Relaxed structures: HfSn3S8

In HfSn3S8, every S atom was replaced by O, Se or Te. Each began in the structure of HfSn3S8, and the atoms and the lattice relaxed within its symmetry.

HfSn3S8 (R-3m), relaxed in WC (SIESTA):
{"group": "R-3m", "cell": {"a": 7.385, "c": 17.781}, "sites": [["Hf", "3b", 0, 0, 0.5], ["S", "6c", 0, 0, 0.2505], ["S", "18h", 0.0043, 0.5021, 0.2482], ["Sn", "9e", 0, 0.5, 0]]}

HfSn3O8 (R-3m), relaxed in PBE (VASP):
{"group": "R-3m", "cell": {"a": 6.399, "c": 15.801}, "sites": [["Hf", "3b", 0, 0, 0.5], ["O", "6c", 0, 0, 0.2667], ["O", "18h", 0.046, 0.523, 0.2556], ["Sn", "9e", 0, 0.5, 0]]}

HfSn3Se8 (R-3m), relaxed in PBE (VASP):
{"group": "R-3m", "cell": {"a": 7.834, "c": 18.871}, "sites": [["Hf", "3b", 0, 0, 0.5], ["Se", "6c", 0, 0, 0.2508], ["Se", "18h", 0.0049, 0.5025, 0.2481], ["Sn", "9e", 0, 0.5, 0]]}

HfSn3Te8 (R-3m), relaxed in WC (SIESTA):
{"group": "R-3m", "cell": {"a": 8.116, "c": 19.88}, "sites": [["Hf", "3b", 0, 0, 0.5], ["Sn", "9e", 0, 0.5, 0], ["Te", "6c", 0, 0, 0.2382], ["Te", "18h", 0.0146, 0.5073, 0.7582]]}

HfSn3Se8 (R-3m), held on the lattice of HfSn3S8, relaxed in PBE (VASP):
{"group": "R-3m", "cell": {"a": 7.464, "c": 18.106}, "sites": [["Hf", "3b", 0, 0, 0.5], ["Se", "6c", 0, 0, 0.2445], ["Se", "18h", 0.014, 0.507, 0.7542], ["Sn", "9e", 0, 0.5, 0]]}
